Crystal record: KBiZr2O6 (P4/mmm)

KBiZr2O6 was built from KScZr2O6 (P4/mmm; itself made from BaTaO3 by substitution) by replacing Sc by La, then replacing La by Bi.

Method
The geometry is from PBEsol (VASP, 520 eV cutoff) under symmetry constraints. Single-point runs followed with the hybrid HSE06@PBE (GPAW). Values from the machine-learned potential CHGNet 0.3.0 follow a separate relaxation.

Computing times, on virtual CPUs of a shared server
Method | k-points | One run
PBEsol (VASP) | 8×8×4 | not given
HSE06@PBE (GPAW) | 4×4×2 | 3.4 min on 4 CPUs
CHGNet 0.3.0 | n/a | under 1 s on 1 CPU
One run is the wall time to compute the 10-atom cell from scratch, at fixed geometry with those k-points, plus any analysis of its bands, orbitals and charges, which differs between methods.

A machine-learned potential finds that this structure, once disturbed, distorts and gains at least 94 meV per atom. Spin-orbit coupling is left out of the properties listed below, though the crystal holds Bi.

Structure
The crystal is tetragonal (P4/mmm). Its primitive cell in POSCAR format:
KBiZr2O6
1.0
4.1073 0 0
0 4.1073 0
0 0 8.2539
O K Bi Zr
6 1 1 2
Direct
0.5 0.5 0
0 0.5 0.2158
0.5 0 0.2158
0.5 0.5 0.5
0 0.5 0.7842
0.5 0 0.7842
0 0 0.5
0 0 0
0.5 0.5 0.2501
0.5 0.5 0.7499

Stability
At 0 K, CHGNet 0.3.0 finds it unstable, with imaginary vibration at the zone centre (down to 200i cm⁻¹).

Properties
Band gap (eV): PBEsol gives 2.04, HSE06@PBE gives 3.55
Formation energy (eV/atom): PBEsol gives −2.625
Volume per atom (Å³): PBEsol gives 13.92, CHGNet 0.3.0 gives 14.51
Bulk modulus (GPa): CHGNet 0.3.0 gives 153

In PBEsol the gap is indirect; the valence edge is mainly O p; the conduction edge is mainly Bi p.

Experiment
A sample of this composition has been made, with a cell that fits Pm-3m (Lelievre et al., 2023).